Crystal record: Co3AgCu4In4 (P3m1)

Co3AgCu4In4 was derived from Ni3AgCu4In4 (P3m1; itself made from Cu2In by substitution) by replacing Ni by Co.

Method
Structure relaxed by PBEsol in the program VASP. Also run on that structure: r2SCAN (VASP). Relaxed separately: the machine-learned potential PET-OMat-S.

Computing times, on virtual CPUs of a shared Intel Xeon server
Method | k-points | One run
PBEsol (VASP) | 9×9×3 | 6.2 min on 8 CPUs
r2SCAN (VASP) | 9×9×3 | 19 min on 8 CPUs
PET-OMat-S | n/a | under 1 s on 1 CPU
One run is the wall time to compute the 12-atom cell from scratch, at fixed geometry with those k-points, plus any analysis of its bands, orbitals and charges, which differs between methods.

A machine-learned potential finds that this structure, once disturbed, distorts and gains at least 43 meV per atom. The density of states is a broadened average over interpolated bands, and can be 20% or more from the value at the Fermi level itself. The spins were started parallel, and another order may lie lower.

Structure
The crystal is trigonal (P3m1). Its primitive cell in fractional coordinates:
a, b, c = 4.297, 4.297, 10.903 Å; α, β, γ = 90°, 90°, 120°
Co 0.6667 0.3333 0.3361
Co 0.3333 0.6667 0.4851
Co 0.3333 0.6667 0.7708
Cu 0.3333 0.6667 0.0087
Cu 0.3333 0.6667 0.2525
Cu 0 0 0.1666
Cu 0.6667 0.3333 0.8228
Ag 0 0 0.6666
In 0 0 0.4006
In 0.6667 0.3333 0.1019
In 0 0 0.9113
In 0.6667 0.3333 0.577

Properties
Property | PBEsol | PET-OMat-S | r2SCAN
Formation energy (eV/atom) | 0.182 | 0.194 | n/a
Spin moment per atom (μB) | 0.17 | n/a | 0.37
Volume per atom (Å³) | 14.53 | 15.25 | n/a
Density of states within 0.4 eV of E_F (states/eV per atom) | 0.85 | n/a | 0.46

It has no band gap in PBEsol, and the states at the Fermi level are mainly Co d. r2SCAN-L in the program VASP has no result, as it failed a test of convergence.

Stability
At 0 K, PET-OMat-S finds almost no stiffness against one strain. In PBEsol it is unstable against its elements.